Orthorhombic PtAu2Cu from first principles

PtAu2Cu was modelled from PtPd2Cu (Cmmm) by replacing Pd by Au.

Structure relaxed by r2SCAN in our DFT code. Relaxed separately: the hybrid HSE06 (our DFT code).

Computing times, on virtual CPUs of a shared AMD EPYC server
Method | k-points | One run
r2SCAN (our DFT code) | 9×9×14 | 75 s on 1 CPU
MS2 (VASP) | 9×9×14 | not given
MS-PBEl (VASP) | 9×9×14 | not given
HSE06 (our DFT code) | 7×7×11 | 50 s on 4 CPUs
HISS (our DFT code) | 7×7×11 | 51 s on 4 CPUs
One run is the wall time to compute the 4-atom cell from scratch, at fixed geometry with those k-points, plus any analysis of its bands, orbitals and charges, which differs between methods.

The plasma energy is the unscreened one, from the bands' slopes on the Fermi surface, which was sampled on a fine grid of its own, and not on the k-mesh. It is not the plasmon's energy, which is shifted by transitions between bands. Among metals that have been measured, Drude fits to optical data mostly come within 10% of such values for simple and noble metals. They are up to about 40% lower for transition metals and their compounds, and lower still for strongly correlated ones. The mean over directions is a root mean square. Spin-orbit coupling can matter with Au and Pt: in tests on metals with 5d elements, it lowered the plasma energy by 5% typically and 17% at most. The resistivity is only the part that phonons cause in a perfect, ordered crystal, by the Boltzmann equation with harmonic phonons and no thermal expansion. In tests, half of 74 compounds measured 1.1 to 2 times r2SCAN's value, or 1.2 to 2.1 times PBEsol's, in part from their defects. A quarter measured more, carbides often several times as much, and a few about a third less than was computed. Spin-orbit coupling is left out, and can matter with Au or Pt: in tests with Ta, W, Re, Ir and Pt, leaving it out put the resistivity 4 to 36% low. The mean over directions is the inverse of the mean conductivity, and is near a polycrystal's value. HSE06 tends to make a metal's bands too wide and its moments too large, so a GGA is often nearer to measurement.

{"space_group": "Cmmm (No. 65)", "abc_angstrom": [5.613, 7.581, 2.932], "angles": [90, 90, 90], "sites": [["Cu", "2d", 0, 0, 0.5], ["Au", "4e", 0.25, 0.25, 0], ["Pt", "2c", 0, 0.5, 0.5]]}

Property | r2SCAN | HSE06
Formation energy (eV/atom) | −0.031 | −0.067
Volume per atom (Å³) | 15.60 | 15.70
Resistivity from phonons at 300 K (mean over directions), in μΩ cm | 3.53 | n/a
Drude plasma energy (mean over directions), in eV | 6.74 | n/a

It has no band gap in r2SCAN. It has none in HSE06 or HISS either.

At 0 K, r2SCAN finds no imaginary vibration in a supercell of 180 atoms.